InAl7N2Sb6 (Pmm2)

This crystal was modelled from InAl7N2As6 (Pmm2; itself made from AlAs by substitution) by replacing As by Sb.

Method
The geometry is from PBEsol (VASP, 520 eV cutoff) under symmetry constraints. Values from the machine-learned potential PET-OMAD-S and r2SCAN (VASP) follow a separate relaxation.

Computing times, on virtual CPUs of a shared Intel Xeon server
Method | k-points | One run
PBEsol (VASP) | 9×4×3 | 3.2 min on 2 CPUs
r2SCAN (VASP) | 9×4×3 | 2.7 min on 6 CPUs
HSEsol (VASP) | 5×3×2 | 11 min on 16 CPUs
HSE06 (VASP) | 5×3×2 | 9.8 min on 16 CPUs
PET-OMAD-S | n/a | under 1 s on 1 CPU
One run is the wall time to compute the 16-atom cell from scratch, at fixed geometry with those k-points, plus any analysis of its bands, orbitals and charges, which differs between methods.

A machine-learned potential finds that this structure, once disturbed, distorts and gains at least 96 meV per atom. The density of states is a broadened average over interpolated bands, and can be 20% or more from the value at the Fermi level itself.

Properties
Property | PBEsol | PET-OMAD-S | r2SCAN
Formation energy (eV/atom) | −0.048 | −0.052 | −0.115
Volume per atom (Å³) | 22.97 | 22.73 | 23.95
Density of states within 0.4 eV of E_F (states/eV per atom) | 0.29 | n/a | 0.23

It has no band gap in PBEsol. r2SCAN-L in the program VASP has no result, as it failed a test of convergence.

Stability
At 0 K, PET-OMAD-S finds it unstable, with imaginary vibration at the zone centre (down to 190i cm⁻¹).

Structure
data_InAl7N2Sb6
_symmetry_space_group_name_H-M 'Pmm2'
_symmetry_Int_Tables_number 25
_cell_length_a 4.023
_cell_length_b 8.663
_cell_length_c 10.545
_cell_angle_alpha 90
_cell_angle_beta 90
_cell_angle_gamma 90
loop_
_atom_site_label
_atom_site_fract_x
_atom_site_fract_y
_atom_site_fract_z
N1 0 0 0.8553
N2 0 0.5 0.3546
Al1 0 0.1803 0.9589
Al2 0 0.3205 0.4592
Al3 0.5 0 0.7715
Al4 0.5 0.5 0.7719
Al5 0.5 0.5 0.2744
Sb1 0.5 0.2473 0.1148
Sb2 0 0 0.4594
Sb3 0.5 0.263 0.6205
Sb4 0 0.5 0.9293
In1 0.5 0 0.2769